Relaxed structures: MgSiP2

Films of MgSiP2 with (010) faces were cut to different thicknesses. Each has the bulk's composition, and bare surfaces. The in-plane lattice was held at the bulk's, and all atoms relaxed.

MgSiP2 (Pna21), relaxed in PBE (GPAW):
{"group": "Pna2_1", "cell": {"a": 6.617, "b": 8.082, "c": 6.382}, "sites": [["Mg", "4a", 0.0892, 0.6201, 0.9957], ["P", "4a", 0.0523, 0.1081, 0.3557], ["P", "4a", 0.1026, 0.6451, 0.3951], ["Si", "4a", 0.0694, 0.1261, 0.9995]]}

The (010) surface of MgSiP2 (Pna21), 4.0 Å film, relaxed in PBE (GPAW):
8
Lattice="6.3824 0 0 0 6.6172 0 0 0 15.3482" pbc="T T F"
P 3.931 2.642 6.189
P 1.104 0.478 6.759
Si 3.25 0.902 7.22
Mg 6.101 2.497 7.412
Mg 2.91 4.12 7.936
Si 0.059 5.715 8.128
P 4.295 6.139 8.59
P 0.74 3.975 9.16

The (010) surface of MgSiP2 (Pna21), 8.1 Å film, relaxed in PBE (GPAW):
16
Lattice="6.3824 0 0 0 6.6172 0 0 0 19.3859" pbc="T T F"
P 3.784 2.674 6.237
P 1.021 0.286 6.755
Mg 6.174 2.484 6.967
Si 3.108 0.906 7.22
Mg 3.276 3.787 8.5
P 4.189 6.158 8.598
Si 0.107 6.186 8.688
P 0.731 3.988 8.814
P 0.731 0.679 10.572
Si 0.107 2.877 10.698
P 4.189 2.85 10.788
Mg 3.276 0.479 10.886
Si 3.108 4.214 12.166
Mg 6.174 5.793 12.419
P 1.021 3.595 12.631
P 3.784 5.983 13.149

The (010) surface of MgSiP2 (Pna21), 12.1 Å film, relaxed in PBE (GPAW):
24
Lattice="6.3824 0 0 0 6.6172 0 0 0 23.4236" pbc="T T F"
P 3.76 2.779 6.251
P 1.004 0.344 6.764
Mg 6.143 2.539 6.999
Si 3.09 0.99 7.193
Mg 3.22 3.86 8.528
P 4.19 6.203 8.509
Si 0.097 6.236 8.699
P 0.687 4.034 8.872
P 0.742 0.734 10.569
Mg 3.297 0.544 10.732
Si 0.031 2.894 10.731
P 4.132 2.948 10.782
P 0.941 3.669 12.642
Si 3.222 3.723 12.693
Mg 0.106 6.073 12.692
P 3.933 5.883 12.855
P 3.878 2.584 14.552
Si 3.288 0.381 14.724
P 0.998 0.415 14.914
Mg 0.029 2.757 14.896
Si 6.282 5.627 16.231
Mg 2.951 4.079 16.425
P 4.195 6.273 16.66
P 0.569 3.838 17.173
